WMo2S5Te (P3m1)

The starting structure is that of MoS2 (R3m), with 1/3 of the Mo replaced by W and 1/6 of the S replaced by Te in one ordered arrangement.

How was it computed?
The geometry is from rev-vdW-DF2 (VASP, 450 eV cutoff) under symmetry constraints. Single-point runs followed with the hybrid HSE06+D3(BJ) (VASP) and the hybrid HSE12 (VASP).

Computing times, on virtual CPUs of a shared AMD EPYC server
Method | k-points | One run
rev-vdW-DF2 (VASP) | 11×11×2 | 2 min on 1 CPU
r2SCAN+D3(BJ) (VASP) | 11×11×2 | 3.3 min on 2 CPUs
HSE06+D3(BJ) (VASP) | 10×10×2 | 25 min on 16 CPUs
HSE12 (VASP) | 6×6×1 | 11 min on 8 CPUs
One run is the wall time to compute the 9-atom cell from scratch, at fixed geometry with those k-points, plus any analysis of its bands, orbitals and charges, which differs between methods. HSE06+D3(BJ) (VASP) takes its exact exchange from every second k-point along each axis.

The HSE06+D3(BJ) k-mesh misses a band edge, which was reached by a step of 0.14 eV along the rev-vdW-DF2 bands. Spin-orbit coupling is left out of the properties listed below, though the crystal holds Te and W. The formation energy's elemental references include the S8 molecule. HSE12 is a refit of the screened hybrid HSE06, with more exact exchange.

Where are the atoms?
data_WMo2S5Te
_symmetry_space_group_name_H-M 'P3m1'
_symmetry_Int_Tables_number 156
_cell_length_a 3.228
_cell_length_b 3.228
_cell_length_c 18.861
_cell_angle_alpha 90
_cell_angle_beta 90
_cell_angle_gamma 120
loop_
_atom_site_label
_atom_site_fract_x
_atom_site_fract_y
_atom_site_fract_z
S1 0 0 0.7623
S2 0.6667 0.3333 0.9193
S3 0.6667 0.3333 0.0844
S4 0.3333 0.6667 0.2427
S5 0.3333 0.6667 0.407
Mo1 0.6667 0.3333 0.3249
Mo2 0.3333 0.6667 0.6818
Te1 0 0 0.5776
W1 0 0 0.0019

What is known of its stability?
At 0 K, rev-vdW-DF2 finds no imaginary vibration at the zone centre.

What does the calculation predict?
Property | Method and value
Band gap (eV) | rev-vdW-DF2 gives 0.08, HSE06+D3(BJ) gives 0.44, HSE12 gives 0.55
Formation energy (eV/atom) | rev-vdW-DF2 gives −0.844
Volume per atom (Å³) | rev-vdW-DF2 gives 18.92
Bulk modulus (GPa) | rev-vdW-DF2 gives 55
Shear modulus (GPa) | rev-vdW-DF2 gives 39

VdW-DF2 in the program VASP disagrees on the volume per atom, giving 21.35 Å³.